Relaxed structures: WMoSe4

One point defect at a time was put into WMoSe4: Se vacancy (site 1 of 4); Mo-on-Se antisite (site 4 of 4); Se-on-Mo antisite. The perfect cell has 24 atoms. Its lattice was held, and the atoms relaxed.

A neutral Se vacancy (site 1 of 4) in WMoSe4 (R3m), 24-atom cell, relaxed in r2SCAN+rVV10:
{"group": "R3m", "cell": {"a": 6.61, "c": 39.342}, "sites": [["Mo", "3a", 0, 0, 0.1672], ["Mo", "9b", 0.0002, 0.5001, 0.1673], ["Se", "3a", 0, 0, 0.3765], ["Se", "3a", 0, 0, 0.7918], ["Se", "3a", 0, 0, 0.876], ["Se", "9b", 0.0007, 0.5003, 0.2906], ["Se", "9b", 0.0007, 0.5004, 0.8761], ["Se", "9b", 0.1667, 0.3334, 0.1252], ["Se", "9b", 0.1697, 0.3394, 0.7074], ["W", "3a", 0, 0, 0.6658], ["W", "9b", 0.1746, 0.3492, 0.9993]]}

A neutral Se vacancy (site 1 of 4) in WMoSe4 (R3m), 24-atom cell, relaxed in rVV10:
{"group": "R3m", "cell": {"a": 6.715, "c": 39.367}, "sites": [["Mo", "3a", 0, 0, 0.6672], ["Mo", "9b", 0.0003, 0.5002, 0.6673], ["Se", "3a", 0, 0, 0.2911], ["Se", "3a", 0, 0, 0.3767], ["Se", "3a", 0, 0, 0.8776], ["Se", "9b", 0.0003, 0.5002, 0.7898], ["Se", "9b", 0.0009, 0.5004, 0.3768], ["Se", "9b", 0.1667, 0.3333, 0.6244], ["Se", "9b", 0.1696, 0.3393, 0.2081], ["W", "3a", 0, 0, 0.1657], ["W", "9b", 0.1756, 0.3513, 0.4993]]}

A neutral Mo-on-Se antisite (site 4 of 4) in WMoSe4 (R3m), 24-atom cell, spin-polarized, relaxed in r2SCAN+rVV10:
{"group": "R3m", "cell": {"a": 6.61, "c": 39.342}, "sites": [["Mo", "3a", 0, 0, 0.3824], ["Mo", "3a", 0, 0, 0.6676], ["Mo", "9b", 0.1703, 0.3406, 0.0005], ["Se", "3a", 0, 0, 0.2913], ["Se", "3a", 0, 0, 0.7899], ["Se", "3a", 0, 0, 0.8747], ["Se", "9b", 0.0012, 0.5006, 0.292], ["Se", "9b", 0.0018, 0.5009, 0.8742], ["Se", "9b", 0.0036, 0.5018, 0.3766], ["Se", "9b", 0.169, 0.338, 0.1228], ["W", "3a", 0, 0, 0.1646], ["W", "9b", 0.167, 0.334, 0.4988]]}

A neutral Mo-on-Se antisite (site 4 of 4) in WMoSe4 (R3m), 24-atom cell, spin-polarized, relaxed in rVV10:
{"group": "R3m", "cell": {"a": 6.715, "c": 39.367}, "sites": [["Mo", "3a", 0, 0, 0.1674], ["Mo", "3a", 0, 0, 0.8815], ["Mo", "9b", 0.1705, 0.341, 0.5003], ["Se", "3a", 0, 0, 0.2896], ["Se", "3a", 0, 0, 0.3758], ["Se", "3a", 0, 0, 0.7903], ["Se", "9b", 0.0018, 0.5009, 0.791], ["Se", "9b", 0.0018, 0.5009, 0.3753], ["Se", "9b", 0.0034, 0.5017, 0.8771], ["Se", "9b", 0.1691, 0.3382, 0.6224], ["W", "3a", 0, 0, 0.665], ["W", "9b", 0.167, 0.3339, 0.9992]]}

A neutral Se-on-Mo antisite in WMoSe4 (R3m), 24-atom cell, spin-polarized, relaxed in r2SCAN+rVV10:
24
Lattice="-3.3052 -5.7247 0 -6.6103 0 0 0 -3.8165 -13.1142" pbc="T T T"
Se -3.347 -7.614 -11.476
Se -1.702 -4.747 -11.476
Se -6.567 -7.512 -11.361
Se -5.045 -4.876 -11.361
Se -6.643 -5.711 -8.222
Se -3.337 -5.713 -8.227
Se -4.989 -2.849 -8.226
Se -1.683 -2.848 -8.227
W -8.296 -6.667 -6.563
W -4.989 -6.666 -6.564
W -6.642 -3.801 -6.563
W -3.336 -3.804 -6.565
Se -6.642 -5.711 -4.9
Se -3.338 -5.711 -4.899
Se -4.986 -2.851 -4.904
Se -1.685 -2.848 -4.899
Se -6.573 -3.697 -1.757
Se -5.047 -1.054 -1.757
Se -3.343 -3.8 -1.638
Se -1.703 -0.93 -1.647
Se -7.64 -5.135 0
Mo -4.982 -4.685 -0.004
Mo -6.671 -1.878 -0.005
Mo -3.395 -1.938 -0.004

A neutral Se-on-Mo antisite in WMoSe4 (R3m), 24-atom cell, spin-polarized, relaxed in rVV10:
24
Lattice="-3.3574 -5.8152 0 -6.7148 0 0 0 -3.8768 -13.1222" pbc="T T T"
Se -7.755 -9.096 -13.12
Se -3.394 -7.738 -11.453
Se -1.737 -4.818 -11.456
Se -6.668 -7.622 -11.332
Se -5.131 -4.96 -11.332
Se -6.748 -5.801 -8.256
Se -3.388 -5.805 -8.263
Se -5.066 -2.895 -8.263
Se -1.707 -2.894 -8.263
W -8.426 -6.773 -6.568
W -5.066 -6.772 -6.569
W -6.745 -3.861 -6.568
W -3.386 -3.865 -6.57
Se -6.746 -5.802 -4.874
Se -3.39 -5.802 -4.873
Se -5.062 -2.898 -4.878
Se -1.711 -2.894 -4.873
Se -6.676 -3.747 -1.792
Se -5.134 -1.075 -1.792
Se -3.39 -3.863 -1.668
Se -1.737 -0.94 -1.675
Mo -5.058 -4.752 -0.005
Mo -3.454 -1.974 -0.005
Mo -6.786 -1.902 -0.005
